Relaxed structures: Ag3SI

In Ag3SI, every I atom was replaced by Cl or Br. Each began in the structure of Ag3SI, and the atoms and the lattice relaxed within its symmetry.

Ag3SI (R3), relaxed in LDA (GPAW):
{"group": "R3", "cell": {"a": 6.719, "c": 8.154}, "sites": [["Ag", "9b", 0.0608, 0.2688, 0.3093], ["I", "3a", 0, 0, 0.9869], ["S", "3a", 0, 0, 0.5493]]}

Ag3SI (R3), relaxed in vdW-DF-cx (SIESTA):
{"group": "R3", "cell": {"a": 6.908, "c": 8.342}, "sites": [["Ag", "9b", 0.0579, 0.4666, 0.9775], ["I", "3a", 0, 0, 0.9863], ["S", "3a", 0, 0, 0.5453]]}

Ag3SCl (R3), relaxed in PBEsol (VASP):
{"group": "R3", "cell": {"a": 6.52, "c": 8.332}, "sites": [["Ag", "9b", 0.0414, 0.2765, 0.3138], ["Cl", "3a", 0, 0, 0.9887], ["S", "3a", 0, 0, 0.5338]]}

Ag3SCl (R3), relaxed in vdW-DF-cx (SIESTA):
{"group": "R3", "cell": {"a": 6.634, "c": 8.368}, "sites": [["Ag", "9b", 0.0478, 0.2782, 0.3128], ["Cl", "3a", 0, 0, 0.9901], ["S", "3a", 0, 0, 0.5354]]}

Ag3SBr (R3), relaxed in PBEsol (VASP):
{"group": "R3", "cell": {"a": 6.663, "c": 8.244}, "sites": [["Ag", "9b", 0.0544, 0.2757, 0.3117], ["Br", "3a", 0, 0, 0.9913], ["S", "3a", 0, 0, 0.5377]]}

Ag3SBr (R3), relaxed in LDA (GPAW):
{"group": "R3", "cell": {"a": 6.578, "c": 8.085}, "sites": [["Ag", "9b", 0.0503, 0.2716, 0.3112], ["Br", "3a", 0, 0, 0.9872], ["S", "3a", 0, 0, 0.5433]]}

Ag3SBr (R3), relaxed in vdW-DF-cx (SIESTA):
{"group": "R3", "cell": {"a": 6.774, "c": 8.286}, "sites": [["Ag", "9b", 0.0556, 0.4519, 0.9783], ["Br", "3a", 0, 0, 0.9895], ["S", "3a", 0, 0, 0.5397]]}

Ag3SBr (R3), held on the lattice of Ag3SI, relaxed in r2SCAN (VASP):
{"group": "R3", "cell": {"a": 6.916, "c": 8.541}, "sites": [["Ag", "9b", 0.0421, 0.4428, 0.98], ["Br", "3a", 0, 0, 0.0027], ["S", "3a", 0, 0, 0.5214]]}

Ag3SBr (R3), held on the lattice of Ag3SI, relaxed in PBEsol (VASP):
{"group": "R3", "cell": {"a": 6.806, "c": 8.277}, "sites": [["Ag", "9b", 0.054, 0.4437, 0.9778], ["Br", "3a", 0, 0, 0.998], ["S", "3a", 0, 0, 0.5327]]}

Ag3SBr (R3), held on the lattice of Ag3SI, relaxed in vdW-DF-cx (SIESTA):
{"group": "R3", "cell": {"a": 6.909, "c": 8.342}, "sites": [["Ag", "9b", 0.0521, 0.4518, 0.9777], ["Br", "3a", 0, 0, 0.9957], ["S", "3a", 0, 0, 0.5351]]}
